Relaxed structures: Na3ScF6

In Na3ScF6, one F atom in 24 (site 1 of 3) was replaced by H, Cl or Se. All runs used one cell of 40 atoms, in which the atoms and the lattice relaxed.

Na3ScF6 (P21/c), relaxed in HSE06:
{"group": "P2_1/c", "cell": {"a": 5.601, "b": 5.815, "c": 9.827, "beta": 123.82}, "sites": [["F", "4e", 0.1524, 0.6779, 0.9489], ["F", "4e", 0.2488, 0.2161, 0.9187], ["F", "4e", 0.3964, 0.5712, 0.7718], ["Na", "2a", 0, 0, 0], ["Na", "4e", 0.2224, 0.553, 0.2379], ["Sc", "2d", 0.5, 0, 0.5]]}

Na3ScF6 (P21/c), relaxed in r2SCAN+rVV10:
{"group": "P2_1/c", "cell": {"a": 5.497, "b": 5.772, "c": 9.591, "beta": 123.69}, "sites": [["F", "4e", 0.1446, 0.68, 0.9431], ["F", "4e", 0.2486, 0.2125, 0.9205], ["F", "4e", 0.3974, 0.5667, 0.7667], ["Na", "2a", 0, 0, 0], ["Na", "4e", 0.2207, 0.5625, 0.2415], ["Sc", "2d", 0.5, 0, 0.5]]}

Na3ScF6 (P21/c), relaxed in PBE0-1/3:
{"group": "P2_1/c", "cell": {"a": 5.579, "b": 5.794, "c": 9.786, "beta": 123.78}, "sites": [["F", "4e", 0.1519, 0.6778, 0.9489], ["F", "4e", 0.2484, 0.2159, 0.9185], ["F", "4e", 0.3967, 0.5715, 0.7716], ["Na", "2a", 0, 0, 0], ["Na", "4e", 0.222, 0.5534, 0.2377], ["Sc", "2d", 0.5, 0, 0.5]]}

H substituting for F (site 1 of 3) in Na3ScF6 (P21/c), 1 in 24, relaxed in HSE06:
40
Lattice="-5.5947 5.8075 -0.0088 -5.6038 -5.8163 -0.0067 0.1136 -0.0013 8.1699" pbc="T T T"
Sc -2.8 -2.901 -0.002
Na -11.181 -0.023 -0.015
Na -5.602 0.003 -0.003
F -6.72 -3.944 0.4
F -6.737 1.867 0.424
F -7.449 -1.254 0.645
F -1.84 -1.247 0.657
F -3.476 2.496 1.846
F -3.478 -3.315 1.859
Na -5.664 -2.608 1.945
Na -5.666 3.205 1.967
Na -8.287 0.302 2.13
Na -2.684 0.306 2.148
F -10.472 -0.419 2.206
F -4.872 -0.421 2.213
F -6.519 -4.175 3.409
F -6.508 1.636 3.419
F -7.206 -1.049 3.651
F -1.605 -1.049 3.657
Sc -5.542 -0.014 4.077
Sc 0.053 -0.004 4.085
Na -8.342 2.894 4.08
Na -2.744 2.902 4.083
F -9.476 1.018 4.487
F -3.869 1.017 4.485
F -4.587 -1.667 4.742
F -4.586 4.145 4.728
F -6.207 0.405 5.941
F -0.619 0.408 5.946
Na -8.394 -0.308 6.022
Na -2.808 -0.312 6.038
Na -5.429 -3.224 6.237
Na -5.411 2.59 6.221
F -7.624 -2.496 6.296
F -7.602 3.311 6.298
F -9.25 1.263 7.486
F -3.666 1.282 7.487
F -4.342 -1.855 7.735
H -4.315 3.944 7.733
Sc -8.285 -2.909 8.156

H substituting for F (site 1 of 3) in Na3ScF6 (P21/c), 1 in 24, relaxed in PBEsol:
40
Lattice="-5.5728 5.8025 -0.0098 -5.5799 -5.8093 -0.006 0.1135 -0.0026 8.1061" pbc="T T T"
Sc -2.79 -2.899 -0.001
Na -5.579 0.003 -0.005
F -6.69 -3.953 0.414
F -6.716 1.856 0.429
F -7.416 -1.254 0.631
F -1.828 -1.248 0.647
F -3.463 2.505 1.842
F -3.464 -3.301 1.858
Na -5.642 -2.593 1.942
Na -5.647 3.217 1.949
Na -8.248 0.316 2.098
Na -2.667 0.317 2.122
F -10.428 -0.405 2.178
F -4.851 -0.408 2.182
F -6.494 -4.165 3.394
F -6.484 1.641 3.397
F -7.178 -1.047 3.615
F -1.6 -1.048 3.624
Sc -5.52 -0.008 4.044
Na -8.307 2.893 4.046
Na -2.734 2.901 4.049
Sc 0.053 -0.003 4.055
F -9.443 1.03 4.466
F -3.854 1.024 4.456
F -4.564 -1.661 4.696
F -4.562 4.145 4.686
F -6.184 0.397 5.906
F -0.62 0.397 5.914
Na -8.366 -0.321 5.984
Na -2.801 -0.326 5.994
Na -5.396 -3.235 6.169
F -7.59 -2.507 6.237
Na -5.386 2.582 6.166
F -7.572 3.297 6.236
F -9.217 1.258 7.435
F -3.653 1.277 7.436
F -4.327 -1.855 7.668
H -4.3 3.937 7.666
Sc -8.241 -2.914 8.094
Na -5.439 5.777 8.092

H substituting for F (site 1 of 3) in Na3ScF6 (P21/c), 1 in 24, relaxed in r2SCAN:
40
Lattice="-5.5317 5.784 -0.0206 -5.5411 -5.7931 -0.0155 0.1275 -0.0035 8.0503" pbc="T T T"
Sc -2.769 -2.891 -0.004
Na -5.538 0.004 -0.011
F -6.636 -3.941 0.405
F -6.659 1.845 0.445
F -7.349 -1.242 0.621
F -1.809 -1.23 0.636
F -3.453 2.503 1.841
F -3.458 -3.284 1.856
Na -5.619 -2.561 1.916
Na -5.621 3.23 1.953
F -10.331 -0.398 2.124
F -4.793 -0.403 2.145
Na -8.168 0.339 2.068
Na -2.63 0.342 2.091
F -6.451 -4.145 3.351
F -6.437 1.642 3.373
F -7.129 -1.05 3.564
F -1.589 -1.056 3.569
Na -2.712 -2.902 4.025
Sc -5.47 -0.016 4.009
Sc 0.058 -0.002 4.022
Na -2.705 2.889 4.014
F -9.356 1.024 4.429
F -3.807 1.021 4.441
F -4.519 4.115 4.632
F -4.518 -1.674 4.662
Na -8.299 -0.34 5.92
F -6.141 0.385 5.874
F -0.623 0.388 5.884
Na -2.785 -0.351 5.964
Na -5.34 -3.25 6.124
Na -5.321 2.542 6.09
F -7.507 -2.503 6.161
F -7.484 3.276 6.163
F -9.141 1.242 7.363
F -3.618 1.259 7.379
F -4.288 -1.843 7.589
H -4.256 3.929 7.582
Sc -8.178 -2.899 8.022
Na -5.386 5.762 8.024

H substituting for F (site 1 of 3) in Na3ScF6 (P21/c), 1 in 24, relaxed in r2SCAN+rVV10:
40
Lattice="-5.4941 5.7625 -0.0248 -5.5044 -5.7725 -0.0183 0.1319 -0.0045 7.9907" pbc="T T T"
Sc -2.751 -2.882 -0.005
Na -5.501 0.005 -0.011
F -6.587 -3.929 0.407
F -6.614 1.832 0.463
F -7.299 -1.23 0.611
F -1.799 -1.215 0.619
F -3.438 2.501 1.837
F -3.445 -3.265 1.852
Na -5.589 -2.537 1.905
Na -8.104 0.355 2.043
Na -5.588 3.232 1.95
F -10.249 -0.39 2.087
F -4.748 -0.396 2.118
Na -2.603 0.356 2.058
F -6.408 -4.123 3.321
F -6.39 1.643 3.358
F -1.58 -1.056 3.521
F -7.084 -1.048 3.523
Na -2.692 -2.89 3.994
Sc -5.427 -0.018 3.98
Sc 0.059 -0.001 3.988
Na -2.683 2.876 3.982
F -9.284 1.02 4.398
F -3.771 1.017 4.425
F -4.484 -1.68 4.624
F -4.486 4.09 4.581
F -6.103 0.375 5.842
F -0.625 0.38 5.847
Na -8.244 -0.352 5.873
Na -2.769 -0.366 5.936
Na -5.273 2.517 6.024
Na -5.295 -3.254 6.07
F -7.444 -2.501 6.1
F -7.419 3.254 6.102
F -9.076 1.228 7.302
F -3.589 1.244 7.332
F -4.261 -1.836 7.52
H -4.23 3.913 7.505
Sc -8.12 -2.888 7.958
Na -5.343 5.737 7.956

H substituting for F (site 1 of 3) in Na3ScF6 (P21/c), 1 in 24, relaxed in PBE0-1/3:
40
Lattice="-5.5734 5.7874 -0.0106 -5.5819 -5.7955 -0.009 0.1162 -0.001 8.1379" pbc="T T T"
Sc -2.788 -2.888 -0.002
Na -11.14 -0.017 -0.017
Na -5.58 0.006 -0.002
F -6.689 -3.922 0.39
F -6.707 1.865 0.422
F -7.419 -1.245 0.642
F -1.833 -1.237 0.653
F -3.463 2.486 1.84
F -3.466 -3.304 1.852
Na -5.645 -2.596 1.935
Na -5.646 3.196 1.963
Na -8.253 0.304 2.125
Na -2.673 0.307 2.142
F -10.429 -0.419 2.189
F -4.85 -0.422 2.201
F -6.494 -4.162 3.387
F -6.483 1.628 3.405
F -1.598 -1.05 3.637
F -7.178 -1.049 3.632
Sc -5.519 -0.017 4.061
Na -8.31 2.883 4.063
Na -2.731 2.889 4.067
Sc -5.519 5.781 4.057
F -9.433 1.009 4.462
F -3.849 1.009 4.467
F -4.568 -1.666 4.724
F -4.569 4.125 4.705
F -6.183 0.403 5.918
F -0.616 0.408 5.923
Na -8.361 -0.307 5.996
Na -2.796 -0.313 6.018
Na -5.407 -3.213 6.219
Na -5.389 2.577 6.192
F -7.589 -2.484 6.265
F -7.567 3.301 6.268
F -9.214 1.262 7.45
F -3.65 1.279 7.455
F -4.322 -1.843 7.701
H -4.297 3.936 7.696
Sc -8.252 -2.894 8.12

Cl substituting for F (site 1 of 3) in Na3ScF6 (P21/c), 1 in 24, relaxed in HSE06:
40
Lattice="-5.7902 5.9471 0.0262 -5.6619 -5.8245 -0.0152 0.0972 0.0274 8.1542" pbc="T T T"
Na -5.793 -5.631 0.083
Sc -2.822 -2.863 0.073
F -6.599 -3.657 0.407
F -7.695 -1.083 0.435
F -7.078 1.886 0.634
F -1.864 -1.239 0.766
F -3.558 -3.241 1.926
F -3.415 2.592 1.871
Na -8.518 0.393 2.007
Na -5.688 -2.534 2.127
Na -5.708 3.306 2.072
F -5.014 -0.282 2.207
F -10.778 -0.136 2.182
Na -2.814 0.309 2.189
F -6.612 -4.157 3.422
F -7.338 -0.986 3.512
F -6.64 1.767 3.598
F -1.699 -0.975 3.791
Sc -5.615 -5.796 4.056
Na -2.866 -2.921 4.061
Na -8.49 -2.85 4.095
Sc -5.705 0.011 4.078
F -4.873 4.164 4.358
F -4.032 1.049 4.52
F -4.772 -1.695 4.617
F -9.686 1.066 4.582
Na -5.936 2.666 5.603
F -0.594 0.455 5.949
Na -2.8 -0.282 6.003
F -6.344 0.415 5.96
F -7.705 -2.508 6.241
Na -5.463 -3.155 6.285
Na -8.536 -0.099 6.305
F -7.924 3.402 6.324
Cl -4.795 3.938 7.542
F -9.533 1.475 7.614
F -4.335 -1.733 7.717
F -3.365 1.118 7.722
Sc -8.282 -2.902 8.133
Na -5.553 0.169 8.159

Cl substituting for F (site 1 of 3) in Na3ScF6 (P21/c), 1 in 24, relaxed in PBEsol:
40
Lattice="-5.754 5.9362 0.0193 -5.6226 -5.8101 -0.0248 0.1083 0.0294 8.1123" pbc="T T T"
Na -5.741 -5.651 0.04
Sc -8.303 -2.936 -0.011
Na -5.622 0.136 -0.003
Sc -8.547 3.042 0.066
F -6.537 -3.701 0.383
F -7.555 -1.153 0.547
F -7.02 1.859 0.625
F -1.823 -1.281 0.746
F -3.537 -3.256 1.895
F -3.403 2.582 1.88
Na -5.654 -2.491 2.035
Na -8.458 0.396 1.992
Na -5.688 3.317 2.035
F -10.712 -0.138 2.14
Na -2.797 0.303 2.098
F -4.995 -0.271 2.205
F -6.566 -4.104 3.382
F -7.343 -0.918 3.589
F -6.591 1.797 3.575
F -1.699 -0.952 3.735
Sc -5.592 -5.752 4.006
Na -2.837 -2.889 4.012
Na -8.423 -2.842 4.065
Sc -5.667 0.039 4.073
F -4.801 4.221 4.373
F -9.657 1.14 4.531
F -4.022 1.099 4.545
F -4.711 -1.644 4.619
Na -5.866 2.674 5.566
F -6.312 0.434 5.949
F -0.606 0.447 5.914
Na -2.803 -0.297 5.974
Na -8.513 -0.146 6.103
Na -5.396 -3.17 6.222
F -7.632 -2.486 6.216
F -7.864 3.404 6.259
F -9.436 1.434 7.524
Cl -4.726 3.915 7.508
F -4.302 -1.751 7.696
F -3.316 1.086 7.733

Cl substituting for F (site 1 of 3) in Na3ScF6 (P21/c), 1 in 24, relaxed in r2SCAN:
40
Lattice="-5.7118 5.9147 0.0167 -5.587 -5.7944 -0.0291 0.1126 0.0308 8.068" pbc="T T T"
Na -5.715 -5.631 0.036
Na -5.573 0.144 -0.002
Sc -2.781 -2.881 0.056
F -6.476 -3.678 0.382
F -7.504 -1.127 0.52
F -6.966 1.845 0.64
F -1.807 -1.268 0.763
F -3.541 -3.246 1.899
F -3.385 2.58 1.874
Na -5.643 -2.457 2.035
Na -8.388 0.409 1.989
Na -5.648 3.316 2.036
F -10.629 -0.135 2.107
Na -2.757 0.329 2.09
F -4.933 -0.266 2.177
F -6.534 -4.091 3.351
F -7.276 -0.954 3.521
F -6.569 1.778 3.541
F -1.704 -0.952 3.717
Sc -5.553 -5.739 3.98
Na -2.816 -2.888 3.994
Na -8.369 -2.837 4.038
Sc -5.622 0.027 4.044
F -4.777 4.172 4.309
F -9.561 1.108 4.512
F -3.987 1.103 4.529
F -4.663 -1.656 4.597
Na -5.824 2.643 5.511
Na -2.795 -0.319 5.936
F -6.27 0.43 5.922
F -0.611 0.452 5.893
Na -8.44 -0.149 6.108
Na -5.346 -3.174 6.192
F -7.557 -2.469 6.156
F -7.799 3.381 6.214
Cl -4.708 3.9 7.443
F -9.38 1.424 7.481
F -4.275 -1.728 7.632
F -3.273 1.069 7.69
Sc -8.134 -2.893 8.043

Cl substituting for F (site 1 of 3) in Na3ScF6 (P21/c), 1 in 24, relaxed in r2SCAN+rVV10:
40
Lattice="-5.6662 5.8813 0.0298 -5.5522 -5.7713 -0.0248 0.0995 0.0369 8.0156" pbc="T T T"
Na -5.701 -5.581 0.062
Sc -2.764 -2.844 0.069
F -6.417 -3.606 0.4
F -7.513 -1.051 0.428
F -6.902 1.845 0.645
F -1.802 -1.234 0.786
F -3.523 -3.225 1.906
F -3.36 2.589 1.867
Na -8.339 0.416 1.974
Na -5.611 3.307 2.044
Na -5.608 -2.46 2.106
F -4.88 -0.268 2.14
F -10.554 -0.132 2.118
Na -2.725 0.355 2.136
F -6.514 -4.105 3.346
F -7.207 -1 3.416
F -6.546 1.747 3.512
F -1.699 -0.972 3.721
Sc -5.515 -5.739 3.985
Na -2.798 -2.901 3.986
Sc -5.591 0.005 3.998
Na -2.771 2.945 4.047
F -4.754 4.102 4.267
F -4.656 -1.698 4.527
F -9.47 1.057 4.535
F -3.947 1.071 4.474
Na -5.781 2.593 5.484
Na -2.788 -0.331 5.903
F -6.216 0.403 5.882
F -0.623 0.459 5.881
F -7.517 -2.455 6.098
Na -5.322 -3.158 6.161
Na -8.359 -0.135 6.2
F -7.739 3.341 6.186
Cl -4.715 3.9 7.393
F -4.243 -1.678 7.534
F -9.347 1.435 7.482
F -3.258 1.081 7.625
Sc -8.101 -2.86 7.986
Na -5.42 0.188 8.018

Cl substituting for F (site 1 of 3) in Na3ScF6 (P21/c), 1 in 24, relaxed in PBE0-1/3:
40
Lattice="-5.7666 5.9262 0.0272 -5.6387 -5.8039 -0.0157 0.0965 0.0284 8.1248" pbc="T T T"
Na -5.772 -5.606 0.089
Sc -2.81 -2.849 0.075
F -6.569 -3.636 0.406
F -7.669 -1.07 0.42
F -7.048 1.882 0.637
F -1.857 -1.228 0.77
F -3.545 -3.229 1.922
F -3.402 2.584 1.862
Na -8.483 0.393 1.991
Na -5.668 -2.526 2.128
Na -5.684 3.297 2.069
F -4.991 -0.284 2.194
F -10.73 -0.135 2.178
Na -2.8 0.313 2.196
F -6.59 -4.149 3.408
F -7.308 -0.986 3.485
F -6.613 1.761 3.585
F -1.691 -0.979 3.782
Sc -5.59 -5.778 4.046
Na -2.854 -2.914 4.048
Na -8.456 -2.839 4.079
Sc -5.683 0.008 4.059
F -4.851 4.144 4.342
F -4.01 1.038 4.495
F -4.757 -1.696 4.594
F -9.645 1.063 4.576
Na -5.914 2.654 5.58
F -6.316 0.415 5.936
F -0.596 0.456 5.932
Na -2.791 -0.285 5.982
F -7.672 -2.495 6.213
Na -5.439 -3.146 6.263
Na -8.496 -0.093 6.296
F -7.891 3.389 6.303
Cl -4.783 3.929 7.514
F -9.495 1.472 7.595
F -4.316 -1.721 7.679
F -3.355 1.118 7.685
Sc -8.251 -2.888 8.1
Na -5.528 0.171 8.128

Se substituting for F (site 1 of 3) in Na3ScF6 (P21/c), 1 in 24, spin-polarized, relaxed in HSE06:
40
Lattice="-5.8263 5.9441 0.0643 -5.7355 -5.8586 -0.0495 0.0965 0.0782 8.1954" pbc="T T T"
Sc -8.416 -2.932 0.019
Na -5.67 0.184 0.01
Na -5.884 -5.59 0.087
Sc -2.875 -2.858 0.061
F -6.562 -3.55 0.388
F -7.768 -1.046 0.4
F -7.171 1.866 0.622
F -1.82 -1.322 0.829
F -3.623 -3.244 1.907
F -3.45 2.676 1.919
Na -8.602 0.361 2.026
Na -5.753 -2.553 2.205
F -5.039 -0.295 2.198
F -10.88 -0.161 2.216
Na -2.83 0.305 2.198
Na -5.82 3.37 2.212
F -6.74 -4.247 3.349
F -7.372 -1.04 3.473
F -6.727 1.708 3.554
F -1.648 -1.051 3.826
Na -2.995 -2.916 4.043
Sc -5.752 -0.027 4.061
Sc -11.506 0.131 4.121
Na -2.859 2.984 4.179
F -4.915 4.151 4.416
F -4.044 0.958 4.503
F -4.907 -1.787 4.559
F -9.76 1.01 4.599
Na -6.217 2.659 5.478
F -6.38 0.409 5.942
F -0.612 0.58 5.942
Na -2.785 -0.213 6.097
F -7.819 -2.467 6.287
F -8.107 3.399 6.349
Na -5.535 -3.077 6.369
Na -8.54 0.009 6.45
Se -4.942 3.878 7.457
F -4.317 -1.591 7.711
F -9.653 1.548 7.686
F -3.111 1.096 7.953

Se substituting for F (site 1 of 3) in Na3ScF6 (P21/c), 1 in 24, spin-polarized, relaxed in PBEsol:
40
Lattice="-5.7751 5.9171 0.0705 -5.6944 -5.841 -0.0615 0.1 0.091 8.157" pbc="T T T"
Sc -8.373 -2.922 0.024
Sc -2.845 -2.855 0.048
Na -5.839 -5.58 0.069
F -6.513 -3.545 0.357
F -7.696 -1.054 0.416
F -7.085 1.859 0.623
F -1.786 -1.321 0.818
F -3.601 -3.237 1.885
F -3.444 2.674 1.929
Na -8.529 0.366 2.02
Na -5.727 -2.518 2.157
F -4.99 -0.287 2.179
F -10.788 -0.176 2.202
Na -2.789 0.311 2.191
Na -5.78 3.364 2.188
F -6.698 -4.236 3.306
F -7.314 -1.048 3.452
F -6.692 1.697 3.523
F -1.621 -1.061 3.809
Na -2.971 -2.904 4.007
Sc -5.704 -0.026 4.036
Sc -11.406 0.131 4.104
Na -2.831 2.97 4.172
F -4.84 4.147 4.439
F -4.861 -1.778 4.538
F -4.002 0.964 4.477
F -9.664 1.005 4.57
Na -6.162 2.642 5.44
F -6.319 0.404 5.917
F -0.612 0.608 5.917
Na -2.767 -0.216 6.074
Na -5.497 -3.047 6.341
F -7.791 -2.428 6.252
F -8.051 3.385 6.305
Na -8.482 -0.021 6.399
Se -4.919 3.859 7.417
F -4.279 -1.568 7.68
F -9.56 1.533 7.654
F -3.088 1.094 7.938
Na -5.492 0.308 8.158

Se substituting for F (site 1 of 3) in Na3ScF6 (P21/c), 1 in 24, spin-polarized, relaxed in r2SCAN:
40
Lattice="-5.7436 5.8909 0.0714 -5.6684 -5.8202 -0.0609 0.0984 0.0914 8.1135" pbc="T T T"
Sc -8.301 -2.913 0.017
Na -5.855 -5.56 0.058
Sc -2.844 -2.846 0.061
F -6.438 -3.51 0.368
F -7.642 -1.031 0.405
F -7.055 1.834 0.639
F -1.777 -1.324 0.855
F -3.607 -3.233 1.896
F -3.418 2.655 1.921
Na -8.492 0.374 2.006
Na -5.707 -2.498 2.179
F -4.961 -0.283 2.152
F -10.746 -0.162 2.174
Na -2.777 0.324 2.191
Na -5.742 3.349 2.181
F -6.681 -4.206 3.296
F -7.291 -1.054 3.416
F -6.69 1.693 3.498
F -1.65 -1.043 3.813
Sc -5.612 -5.765 4.012
Na -2.946 -2.909 3.992
Sc -5.685 -0.027 4.011
Na -2.815 2.956 4.147
F -4.831 4.1 4.36
F -4.83 -1.782 4.504
F -3.987 0.978 4.452
F -9.606 0.986 4.572
Na -6.129 2.626 5.397
F -6.286 0.41 5.898
F -0.623 0.608 5.903
Na -2.772 -0.24 6.019
F -7.707 -2.412 6.2
Na -5.447 -3.057 6.299
F -8.009 3.342 6.268
Na -8.424 -0.013 6.393
Se -4.884 3.841 7.371
F -4.258 -1.543 7.606
F -9.534 1.514 7.623
F -3.015 1.069 7.895
Na -5.474 0.298 8.113

Se substituting for F (site 1 of 3) in Na3ScF6 (P21/c), 1 in 24, spin-polarized, relaxed in r2SCAN+rVV10:
40
Lattice="-5.694 5.8616 0.0754 -5.6229 -5.7944 -0.0671 0.0992 0.0987 8.0662" pbc="T T T"
Sc -8.23 -2.9 0.009
Na -5.823 -5.54 0.05
Sc -2.822 -2.836 0.061
F -6.371 -3.495 0.361
F -7.563 -1.025 0.405
F -6.98 1.825 0.648
F -1.762 -1.317 0.865
F -3.592 -3.225 1.887
F -3.397 2.643 1.916
Na -8.423 0.378 1.986
F -4.913 -0.275 2.131
Na -5.673 -2.466 2.158
F -10.655 -0.163 2.154
Na -2.747 0.332 2.182
Na -5.689 3.334 2.171
F -6.629 -4.174 3.27
F -7.243 -1.051 3.386
F -6.65 1.689 3.47
F -1.647 -1.032 3.796
Sc -5.565 -5.733 3.986
Na -2.917 -2.896 3.959
Sc -5.642 -0.025 3.984
Na -2.786 2.942 4.13
F -4.78 4.079 4.339
F -3.952 0.989 4.429
F -4.784 -1.774 4.475
F -9.514 0.984 4.558
Na -6.073 2.606 5.359
F -6.23 0.412 5.871
F -0.629 0.616 5.878
Na -2.762 -0.249 5.976
F -7.631 -2.385 6.151
F -7.946 3.317 6.224
Na -5.388 -3.048 6.253
Na -8.353 -0.018 6.357
Se -4.853 3.829 7.325
F -4.227 -1.523 7.55
F -9.451 1.496 7.589
F -2.984 1.062 7.85
Na -5.411 0.318 8.059

Se substituting for F (site 1 of 3) in Na3ScF6 (P21/c), 1 in 24, spin-polarized, relaxed in PBE0-1/3:
40
Lattice="-5.8071 5.9243 0.0659 -5.7121 -5.8347 -0.0506 0.0958 0.0801 8.1676" pbc="T T T"
Sc -8.382 -2.918 0.016
Na -5.645 0.191 0.01
Na -5.864 -5.566 0.089
Sc -2.866 -2.844 0.064
F -6.534 -3.533 0.388
F -7.739 -1.036 0.394
F -7.149 1.861 0.625
F -1.813 -1.314 0.833
F -3.613 -3.231 1.903
F -3.437 2.666 1.912
Na -8.568 0.364 2.015
Na -5.735 -2.539 2.2
F -5.018 -0.292 2.188
F -10.836 -0.158 2.209
Na -2.818 0.308 2.197
Na -5.801 3.363 2.207
F -6.716 -4.232 3.334
F -7.344 -1.035 3.454
F -6.704 1.705 3.54
F -1.639 -1.052 3.815
Na -2.986 -2.903 4.029
Sc -5.731 -0.023 4.046
Sc -11.461 0.134 4.109
Na -2.848 2.973 4.164
F -4.896 4.134 4.401
F -4.89 -1.781 4.541
F -4.023 0.954 4.484
F -9.721 1.011 4.59
Na -6.206 2.659 5.453
F -6.356 0.417 5.92
F -0.612 0.58 5.923
Na -2.776 -0.21 6.077
Na -5.512 -3.065 6.347
F -7.783 -2.452 6.263
F -8.084 3.392 6.33
Na -8.505 0.018 6.436
Se -4.931 3.867 7.431
F -4.304 -1.579 7.682
F -9.622 1.547 7.664
F -3.099 1.093 7.925
